Monoclinic HfZr3Pd4Ge4 from first principles

HfZr3Pd4Ge4 was modelled from ZrPdGe (Pnma) by replacing 25% of the Zr by Hf in an ordered pattern.

r2SCAN: meta-GGA DFT (our DFT code), gave the structure
PBEsol: plane-wave DFT (our DFT code), relaxed for itself
PET-OMat-S+D3(BJ): machine-learned potential, relaxed for itself

Computing times, on virtual CPUs of a shared AMD EPYC server
Method | k-points | One run
r2SCAN (our DFT code) | 4×6×3 | 1.7 min on 1 CPU
PBEsol (our DFT code) | 4×6×3 | 60 s on 1 CPU
r2SCAN+D3(BJ)+SOC (our DFT code) | 4×6×3 | 2.6 min on 2 CPUs
HSE06 (VASP) | 2×3×2 | not given
PET-OMat-S+D3(BJ) | n/a | under 1 s on 1 CPU
One run is the wall time to compute the 12-atom cell from scratch, at fixed geometry with those k-points, plus any analysis of its bands, orbitals and charges, which differs between methods.

The crystal is monoclinic (Pm). Its primitive cell in POSCAR format:
HfZr3Pd4Ge4
1.0
6.6958 0 -0.0015
0 3.9532 0
-0.0018 0 7.7255
Ge Hf Zr Pd
4 1 3 4
Direct
0.7513 0.25 0.3775
0.2501 0.75 0.6228
0.7478 0.75 0.877
0.2519 0.25 0.1233
0.5304 0.25 0.685
0.4701 0.75 0.3158
0.9699 0.75 0.1851
0.0302 0.25 0.8148
0.6401 0.25 0.0602
0.3602 0.75 0.9371
0.8575 0.75 0.5621
0.1406 0.25 0.4394

Property | Method and value
Formation energy (eV/atom) | r2SCAN gives −0.933, PBEsol gives −0.962, PET-OMat-S+D3(BJ) gives −0.943
Volume per atom (Å³) | r2SCAN gives 17.04, PBEsol gives 16.66, PET-OMat-S+D3(BJ) gives 16.72
Bulk modulus (GPa) | r2SCAN gives 162, PBEsol gives 168, PET-OMat-S+D3(BJ) gives 160
Shear modulus (GPa) | r2SCAN gives 82, PBEsol gives 86, PET-OMat-S+D3(BJ) gives 78
Debye temperature from elasticity (K) | r2SCAN gives 380, PBEsol gives 386, PET-OMat-S+D3(BJ) gives 370

It has no band gap in r2SCAN.

At 0 K, PBEsol finds no imaginary vibration at the zone centre.